Cubic FeIrPt2 from first principles

This crystal was built from FeCoNi2 (Fm-3m; itself made from Ni3Fe by substitution) by replacing Co by Ir, then replacing Ni by Pt.

Method
Quantum ESPRESSO relaxed the cell in PBE, with GBRV 1.5 ultrasoft PBE pseudopotentials, cutoffs of 45 Ry for the orbitals and 360 Ry for the density, and Gaussian smearing of 0.1 eV. That geometry also served for r2SCAN (VASP). A copy was also relaxed with the machine-learned potential SevenNet-0.

Computing times, on virtual CPUs of a shared server
Method | k-points | One run
PBE (Quantum ESPRESSO) | 12×12×12 | 70 s on 8 CPUs
r2SCAN (VASP) | 12×12×12 | not given
SevenNet-0 | n/a | under 1 s on 1 CPU
One run is the wall time to compute the 4-atom cell from scratch, at fixed geometry with those k-points, plus any analysis of its bands, orbitals and charges, which differs between methods.

A machine-learned potential finds that this structure, once disturbed, distorts and gains at least 244 meV per atom. The Fermi velocity is from interpolated bands, which at times puts it 10 to 20% too low. The density of states is a broadened average over interpolated bands, and can be 20% or more from the value at the Fermi level itself. The spins were started parallel, and another order may lie lower.

Properties
Property | Method and value
Formation energy (eV/atom) | PBE gives 0.175, SevenNet-0 gives 0.089
Spin moment per atom (μB) | PBE gives 0.80, r2SCAN gives 0.82
Volume per atom (Å³) | PBE gives 14.91, SevenNet-0 gives 14.63
Density of states at E_F (states/eV per atom) | PBE gives 1.22, r2SCAN gives 1.03
Mean Fermi velocity (10⁵ m/s) | PBE gives 2.9, r2SCAN gives 3.3

It has no band gap in PBE, and the states at the Fermi level are mainly Ir d, Pt d and Fe d.

Stability
At 0 K, SevenNet-0 finds it unstable against strain. In PBE it is unstable against its elements.

Structure
data_FeIrPt2
_symmetry_space_group_name_H-M 'Fm-3m'
_symmetry_Int_Tables_number 225
_cell_length_a 6.201
_cell_length_b 6.201
_cell_length_c 6.201
_cell_angle_alpha 90
_cell_angle_beta 90
_cell_angle_gamma 90
loop_
_atom_site_label
_atom_site_fract_x
_atom_site_fract_y
_atom_site_fract_z
Fe1 0 0 0
Ir1 0 0 0.5
Pt1 0.25 0.25 0.25